Relaxed structures: Zn8S3O2SeTe2

In Zn8S3O2SeTe2, a fraction x of the Zn atoms was replaced by Mg. Every composition used one cell of 16 atoms with 8 of these sites, and the atoms and the lattice relaxed.

Zn8S3O2SeTe2 (Pmm2), relaxed in r2SCAN (VASP):
{"group": "Pmm2", "cell": {"a": 3.85, "b": 7.731, "c": 10.625}, "sites": [["O", "1c", 0.5, 0, 0.8545], ["O", "1d", 0.5, 0.5, 0.3955], ["S", "1d", 0.5, 0.5, 0.8531], ["S", "2g", 0, 0.2516, 0.6294], ["Se", "1c", 0.5, 0, 0.3843], ["Te", "2g", 0, 0.2488, 0.1222], ["Zn", "1a", 0, 0, 0.5154], ["Zn", "1a", 0, 0, 0.9515], ["Zn", "1b", 0, 0.5, 0.4962], ["Zn", "1b", 0, 0.5, 0.9703], ["Zn", "2h", 0.5, 0.2249, 0.7543], ["Zn", "2h", 0.5, 0.2899, 0.2838]]}

Mg3Zn5S3O2SeTe2 (Pmm2), relaxed in PBEsol (VASP):
{"group": "Pmm2", "cell": {"a": 3.888, "b": 7.676, "c": 10.876}, "sites": [["Mg", "1a", 0, 0, 0.9281], ["Mg", "1b", 0, 0.5, 0.4778], ["Mg", "1b", 0, 0.5, 0.9761], ["O", "1c", 0.5, 0, 0.8517], ["O", "1d", 0.5, 0.5, 0.3958], ["S", "1d", 0.5, 0.5, 0.8507], ["S", "2g", 0, 0.2501, 0.6338], ["Se", "1c", 0.5, 0, 0.3933], ["Te", "2g", 0, 0.2372, 0.1351], ["Zn", "1a", 0, 0, 0.5203], ["Zn", "2h", 0.5, 0.2274, 0.7492], ["Zn", "2h", 0.5, 0.2864, 0.2851]]}

Mg4Zn4S3O2SeTe2 (Pmm2), relaxed in r2SCAN (VASP):
{"group": "Pmm2", "cell": {"a": 3.928, "b": 7.804, "c": 10.9}, "sites": [["Mg", "1a", 0, 0, 0.5204], ["Mg", "1a", 0, 0, 0.9326], ["Mg", "1b", 0, 0.5, 0.4796], ["Mg", "1b", 0, 0.5, 0.9757], ["O", "1c", 0.5, 0, 0.8522], ["O", "1d", 0.5, 0.5, 0.3942], ["S", "1d", 0.5, 0.5, 0.8537], ["S", "2g", 0, 0.2568, 0.6372], ["Se", "1c", 0.5, 0, 0.3856], ["Te", "2g", 0, 0.2407, 0.1321], ["Zn", "2h", 0.5, 0.229, 0.752], ["Zn", "2h", 0.5, 0.2887, 0.2817]]}

Mg4Zn4S3O2SeTe2 (Pmm2), relaxed in PBEsol (VASP):
{"group": "Pmm2", "cell": {"a": 3.909, "b": 7.709, "c": 10.965}, "sites": [["Mg", "1a", 0, 0, 0.5226], ["Mg", "1a", 0, 0, 0.9269], ["Mg", "1b", 0, 0.5, 0.4764], ["Mg", "1b", 0, 0.5, 0.9776], ["O", "1c", 0.5, 0, 0.8506], ["O", "1d", 0.5, 0.5, 0.3933], ["S", "1d", 0.5, 0.5, 0.8552], ["S", "2g", 0, 0.2601, 0.6383], ["Se", "1c", 0.5, 0, 0.386], ["Te", "2g", 0, 0.2368, 0.1338], ["Zn", "2h", 0.5, 0.2311, 0.7516], ["Zn", "2h", 0.5, 0.2879, 0.2821]]}

Mg6Zn2S3O2SeTe2 (Pmm2), unstable to distortion according to a learned potential, relaxed in PBEsol (VASP):
{"group": "Pmm2", "cell": {"a": 4.061, "b": 8.41, "c": 9.784}, "sites": [["Mg", "1a", 0, 0, 0.4995], ["Mg", "1b", 0, 0.5, 0.937], ["Mg", "2h", 0.5, 0.2097, 0.7681], ["Mg", "2h", 0.5, 0.3013, 0.3074], ["O", "1c", 0.5, 0, 0.8591], ["O", "1d", 0.5, 0.5, 0.4122], ["S", "1d", 0.5, 0.5, 0.8122], ["S", "2g", 0, 0.2479, 0.6242], ["Se", "1c", 0.5, 0, 0.3558], ["Te", "2g", 0, 0.2577, 0.1146], ["Zn", "1a", 0, 0, 0.9708], ["Zn", "1b", 0, 0.5, 0.5247]]}

Mg8S3O2SeTe2 (Pmm2), unstable to distortion according to a learned potential, relaxed in r2SCAN (VASP):
{"group": "Pmm2", "cell": {"a": 4.025, "b": 8.124, "c": 10.761}, "sites": [["Mg", "1a", 0, 0, 0.5137], ["Mg", "1a", 0, 0, 0.943], ["Mg", "1b", 0, 0.5, 0.4965], ["Mg", "1b", 0, 0.5, 0.9665], ["Mg", "2h", 0.5, 0.2181, 0.7585], ["Mg", "2h", 0.5, 0.2956, 0.2903], ["O", "1c", 0.5, 0, 0.8512], ["O", "1d", 0.5, 0.5, 0.3969], ["S", "1d", 0.5, 0.5, 0.8456], ["S", "2g", 0, 0.2501, 0.6315], ["Se", "1c", 0.5, 0, 0.3807], ["Te", "2g", 0, 0.2451, 0.1226]]}
